Computed properties of CsRbPt3S4 (Cmcm)

This crystal was modelled from Cs2Pt3S4 (Fmmm) by replacing 50% of the Cs by Rb in an ordered pattern, then rearranging the Rb and Cs atoms into a pattern of space group Cmcm.

How was it computed?
VASP relaxed the cell in r2SCAN, with PBE PAW potentials (S, Rb_sv, Cs_sv, Pt), a 450 eV cutoff, Gaussian smearing of 0.02 eV. That geometry also served for the hybrid HSE06@PBE (GPAW). A copy was also relaxed with PBEsol (GPAW).

Computing times, on virtual CPUs of a shared server
Method | k-points | One run
r2SCAN (VASP) | 4×3×3 | not given
r2SCAN (GPAW) | 4×3×3 | 17 min on 8 CPUs
PBEsol (GPAW) | 4×3×3 | 3.7 min on 6 CPUs
LAK (VASP) | 4×3×3 | not given
HSE06@PBE (GPAW) | 2×2×2 | 2.2 min on 6 CPUs
One run is the wall time to compute the 18-atom cell from scratch, at fixed geometry with those k-points, plus any analysis of its bands, orbitals and charges, which differs between methods.

Spin-orbit coupling is left out of the properties listed below, though the crystal holds Pt. The formation energy's elemental references include the S8 molecule. In r2SCAN, the conduction edge lies off the points of symmetry and was only roughly located, which at times puts the electron mass 10% or more off.

Where are the atoms?
The crystal is orthorhombic, Cmcm (No. 63), with a = 10.948 Å, b = 13.543 Å, c = 6.440 Å. Its sites are S 8g (0.3330, 0.3590, 1/4), 8g (0.3312, 0.1411, 1/4); Rb 4c (0, 0.1009, 1/4); Cs 4c (0, 0.4065, 1/4); Pt 8d (1/4, 1/4, 0), 4c (0, 0.7497, 1/4).

What does the calculation predict?
Property | r2SCAN | HSE06@PBE | PBEsol
Band gap (eV) | 1.73 | 2.54 | 1.43
Formation energy (eV/atom) | −0.880 | n/a | −0.762
Volume per atom (Å³) | 26.53 | n/a | 25.62
Harmonic-mean electron mass (m_e) | 1.010 | n/a | 1.002
Harmonic-mean hole mass (m_e) | 1.24 | n/a | 1.14

In r2SCAN the gap is indirect; the valence edge is mainly Pt d and S p; the conduction edge is mainly Pt d and S p.

What is known of its stability?
At 0 K, the machine-learned potential MACE-MPA-0+D3(BJ) finds no imaginary vibration in a supercell of 36 atoms.